Relaxed structures: Rb3Cs3Cd6AsP5

A uniaxial stress strained Rb3Cs3Cd6AsP5 along [1-100]. Positive strain is tensile. Indices refer to the conventional cell of the ordered crystal (P31m). On the hexagonal axes of the simpler crystal in which As and P aren't told apart, [1-100] is of the type <11-20>. The atoms and the rest of the lattice relaxed, so that the only stress is the imposed one.

Rb3Cs3Cd6AsP5 (P31m), -0.75% uniaxial strain along [1-100], relaxed in HSE06 (VASP):
{"group": "Cm", "cell": {"a": 7.738, "b": 13.268, "c": 11.227, "beta": 90.04}, "sites": [["As", "2a", 0.0013, 0, 0.7578], ["Cd", "2a", 0.3416, 0, 0.7598], ["Cd", "2a", 0.4997, 0.5, 0.2404], ["Cd", "4b", 0.3295, 0.3293, 0.7598], ["Cd", "4b", 0.4997, 0.1667, 0.2402], ["Cs", "2a", 0.1664, 0.5, 0.499], ["Cs", "4b", 0.1669, 0.1669, 0.4989], ["P", "2a", 0.3321, 0, 0.2415], ["P", "4b", 0.0013, 0.3333, 0.7589], ["P", "4b", 0.3321, 0.3333, 0.2414], ["Rb", "2a", 0.1671, 0.5, 0.001], ["Rb", "4b", 0.1665, 0.1665, 0.0011]]}

Rb3Cs3Cd6AsP5 (P31m), -0.75% uniaxial strain along [1-100], relaxed in PBEsol (Quantum ESPRESSO):
{"group": "Cm", "cell": {"a": 7.658, "b": 13.129, "c": 10.98, "beta": 90.05}, "sites": [["As", "2a", 0.0012, 0, 0.7556], ["Cd", "2a", 0.3421, 0, 0.7596], ["Cd", "2a", 0.4998, 0.5, 0.2407], ["Cd", "4b", 0.3291, 0.3291, 0.7596], ["Cd", "4b", 0.4998, 0.1667, 0.2405], ["Cs", "2a", 0.166, 0.5, 0.499], ["Cs", "4b", 0.1671, 0.1671, 0.4988], ["P", "2a", 0.3321, 0, 0.2422], ["P", "4b", 0.0012, 0.3333, 0.7589], ["P", "4b", 0.3322, 0.3333, 0.242], ["Rb", "2a", 0.1672, 0.5, 0.001], ["Rb", "4b", 0.1665, 0.1665, 0.0011]]}

Rb3Cs3Cd6AsP5 (P31m), -0.75% uniaxial strain along [1-100], relaxed in r2SCAN (VASP):
{"group": "Cm", "cell": {"a": 7.726, "b": 13.248, "c": 11.148, "beta": 90.04}, "sites": [["As", "2a", 0.3323, 0, 0.2417], ["Cd", "2a", 0.3334, 0, 0.7607], ["Cd", "2a", 0.4919, 0.5, 0.2392], ["Cd", "4b", 0.0041, 0.3293, 0.2392], ["Cd", "4b", 0.3334, 0.3333, 0.7608], ["Cs", "2a", 0.1674, 0.5, 0.501], ["Cs", "4b", 0.1662, 0.1671, 0.501], ["P", "2a", 0.001, 0, 0.7596], ["P", "4b", 0.001, 0.3333, 0.7596], ["P", "4b", 0.3324, 0.3333, 0.2398], ["Rb", "2a", 0.1664, 0.5, 0.9991], ["Rb", "4b", 0.1668, 0.1666, 0.999]]}

Rb3Cs3Cd6AsP5 (P31m), -1.5% uniaxial strain along [1-100], relaxed in HSE06 (VASP):
{"group": "Cm", "cell": {"a": 7.759, "b": 13.167, "c": 11.236, "beta": 90.09}, "sites": [["As", "2a", 0.0026, 0, 0.7578], ["Cd", "2a", 0.3418, 0, 0.7598], ["Cd", "2a", 0.4993, 0.5, 0.2403], ["Cd", "4b", 0.3298, 0.3293, 0.7598], ["Cd", "4b", 0.4993, 0.1666, 0.2402], ["Cs", "2a", 0.1664, 0.5, 0.4991], ["Cs", "4b", 0.1669, 0.1669, 0.4989], ["P", "2a", 0.3307, 0, 0.2415], ["P", "4b", 0.0027, 0.3332, 0.7589], ["P", "4b", 0.3307, 0.3333, 0.2414], ["Rb", "2a", 0.1672, 0.5, 0.0009], ["Rb", "4b", 0.1665, 0.1666, 0.0011]]}

Rb3Cs3Cd6AsP5 (P31m), -1.5% uniaxial strain along [1-100], relaxed in PBEsol (Quantum ESPRESSO):
{"group": "Cm", "cell": {"a": 7.679, "b": 13.03, "c": 10.994, "beta": 90.1}, "sites": [["As", "2a", 0.0025, 0, 0.7552], ["Cd", "2a", 0.3422, 0, 0.7596], ["Cd", "2a", 0.4996, 0.5, 0.2408], ["Cd", "4b", 0.3291, 0.3291, 0.7596], ["Cd", "4b", 0.4997, 0.1666, 0.2405], ["Cs", "2a", 0.166, 0.5, 0.4991], ["Cs", "4b", 0.1671, 0.1672, 0.4988], ["P", "2a", 0.3309, 0, 0.2423], ["P", "4b", 0.0024, 0.3332, 0.759], ["P", "4b", 0.331, 0.3333, 0.242], ["Rb", "2a", 0.1673, 0.5, 0.0009], ["Rb", "4b", 0.1665, 0.1665, 0.0011]]}

Rb3Cs3Cd6AsP5 (P31m), -1.5% uniaxial strain along [1-100], relaxed in r2SCAN (VASP):
{"group": "Cm", "cell": {"a": 7.746, "b": 13.148, "c": 11.163, "beta": 90.08}, "sites": [["As", "2a", 0.3313, 0, 0.242], ["Cd", "2a", 0.3334, 0, 0.7606], ["Cd", "2a", 0.492, 0.5, 0.2392], ["Cd", "4b", 0.0042, 0.3294, 0.2392], ["Cd", "4b", 0.3334, 0.3334, 0.7608], ["Cs", "2a", 0.1674, 0.5, 0.5009], ["Cs", "4b", 0.1662, 0.1672, 0.5011], ["P", "2a", 0.002, 0, 0.7595], ["P", "4b", 0.002, 0.3333, 0.7596], ["P", "4b", 0.3313, 0.3332, 0.2397], ["Rb", "2a", 0.1663, 0.5, 0.9991], ["Rb", "4b", 0.1668, 0.1665, 0.999]]}

Rb3Cs3Cd6AsP5 (P31m), -2.25% uniaxial strain along [1-100], relaxed in HSE06 (VASP):
{"group": "Cm", "cell": {"a": 7.78, "b": 13.067, "c": 11.25, "beta": 90.13}, "sites": [["As", "2a", 0.004, 0, 0.7577], ["Cd", "2a", 0.3421, 0, 0.7598], ["Cd", "2a", 0.499, 0.5, 0.2404], ["Cd", "4b", 0.33, 0.3294, 0.7597], ["Cd", "4b", 0.499, 0.1666, 0.2403], ["Cs", "2a", 0.1665, 0.5, 0.4992], ["Cs", "4b", 0.1669, 0.1669, 0.4988], ["P", "2a", 0.3293, 0, 0.2415], ["P", "4b", 0.0041, 0.3332, 0.7589], ["P", "4b", 0.3294, 0.3333, 0.2415], ["Rb", "2a", 0.1673, 0.5, 0.0008], ["Rb", "4b", 0.1665, 0.1666, 0.0011]]}

Rb3Cs3Cd6AsP5 (P31m), -2.25% uniaxial strain along [1-100], relaxed in PBEsol (Quantum ESPRESSO):
{"group": "Cm", "cell": {"a": 7.7, "b": 12.931, "c": 11.01, "beta": 90.15}, "sites": [["As", "2a", 0.0037, 0, 0.7547], ["Cd", "2a", 0.3422, 0, 0.7595], ["Cd", "2a", 0.4995, 0.5, 0.2408], ["Cd", "4b", 0.3292, 0.3291, 0.7596], ["Cd", "4b", 0.4996, 0.1666, 0.2405], ["Cs", "2a", 0.166, 0.5, 0.4992], ["Cs", "4b", 0.1672, 0.1673, 0.4987], ["P", "2a", 0.3296, 0, 0.2425], ["P", "4b", 0.0037, 0.3331, 0.7592], ["P", "4b", 0.3297, 0.3333, 0.242], ["Rb", "2a", 0.1674, 0.5, 0.0009], ["Rb", "4b", 0.1665, 0.1665, 0.0011]]}

Rb3Cs3Cd6AsP5 (P31m), -2.25% uniaxial strain along [1-100], relaxed in r2SCAN (VASP):
{"group": "Cm", "cell": {"a": 7.767, "b": 13.048, "c": 11.179, "beta": 90.13}, "sites": [["As", "2a", 0.3302, 0, 0.2421], ["Cd", "2a", 0.3334, 0, 0.7605], ["Cd", "2a", 0.492, 0.5, 0.2392], ["Cd", "4b", 0.0043, 0.3294, 0.2392], ["Cd", "4b", 0.3334, 0.3334, 0.7608], ["Cs", "2a", 0.1673, 0.5, 0.5008], ["Cs", "4b", 0.1662, 0.1672, 0.5011], ["P", "2a", 0.0031, 0, 0.7594], ["P", "4b", 0.003, "1/3", 0.7596], ["P", "4b", 0.3303, 0.3332, 0.2397], ["Rb", "2a", 0.1662, 0.5, 0.9992], ["Rb", "4b", 0.1667, 0.1666, 0.9989]]}

Rb3Cs3Cd6AsP5 (P31m), -2.25% uniaxial strain along [1-100], other dimensions held, relaxed in HSE06 (VASP):
{"group": "Cm", "cell": {"a": 7.718, "b": 13.067, "c": 11.214, "beta": 90.0}, "sites": [["As", "2a", 0.1695, 0.5, 0.2423], ["Cd", "2a", 0.0083, 0, 0.2401], ["Cd", "2a", 0.1661, 0.5, 0.7596], ["Cd", "4b", 0.1661, 0.1666, 0.7598], ["Cd", "4b", 0.4964, 0.1706, 0.2402], ["Cs", "2a", 0.333, 0, 0.5008], ["Cs", "4b", 0.3336, 0.3331, 0.5011], ["P", "2a", 0.4971, 0.5, 0.7586], ["P", "4b", 0.1696, 0.1668, 0.2411], ["P", "4b", 0.4971, 0.1667, 0.7586], ["Rb", "2a", 0.3338, 0, 0.9991], ["Rb", "4b", 0.3332, 0.3334, 0.9989]]}

Rb3Cs3Cd6AsP5 (P31m), -2.25% uniaxial strain along [1-100], other dimensions held, relaxed in PBEsol (Quantum ESPRESSO):
{"group": "Cm", "cell": {"a": 7.637, "b": 12.931, "c": 10.966, "beta": 90.0}, "sites": [["As", "2a", 0.4973, 0.5, 0.7547], ["Cd", "2a", 0.0002, 0, 0.2408], ["Cd", "2a", 0.1581, 0.5, 0.7597], ["Cd", "4b", 0.0001, 0.3334, 0.2405], ["Cd", "4b", 0.171, 0.1709, 0.7597], ["Cs", "2a", 0.3341, 0, 0.4991], ["Cs", "4b", 0.3328, 0.3327, 0.4988], ["P", "2a", 0.1693, 0.5, 0.2422], ["P", "4b", 0.1692, 0.1667, 0.2419], ["P", "4b", 0.4974, 0.1668, 0.7593], ["Rb", "2a", 0.3327, 0, 0.0009], ["Rb", "4b", 0.3335, 0.3336, 0.0011]]}

Rb3Cs3Cd6AsP5 (P31m), -2.25% uniaxial strain along [1-100], other dimensions held, relaxed in r2SCAN (VASP):
{"group": "Cm", "cell": {"a": 7.707, "b": 13.048, "c": 11.133, "beta": 90.0}, "sites": [["As", "2a", 0.4977, 0.5, 0.7577], ["Cd", "2a", 0.1589, 0.5, 0.7608], ["Cd", "2a", 0.4999, 0.5, 0.2394], ["Cd", "4b", 0.171, 0.1706, 0.7608], ["Cd", "4b", 0.4999, 0.1666, 0.2392], ["Cs", "2a", 0.3341, 0, 0.4991], ["Cs", "4b", 0.3328, 0.3327, 0.4989], ["P", "2a", 0.1689, 0.5, 0.2405], ["P", "4b", 0.1688, 0.1667, 0.2403], ["P", "4b", 0.4978, 0.1668, 0.7605], ["Rb", "2a", 0.3329, 0, 0.0009], ["Rb", "4b", 0.3334, 0.3334, 0.001]]}
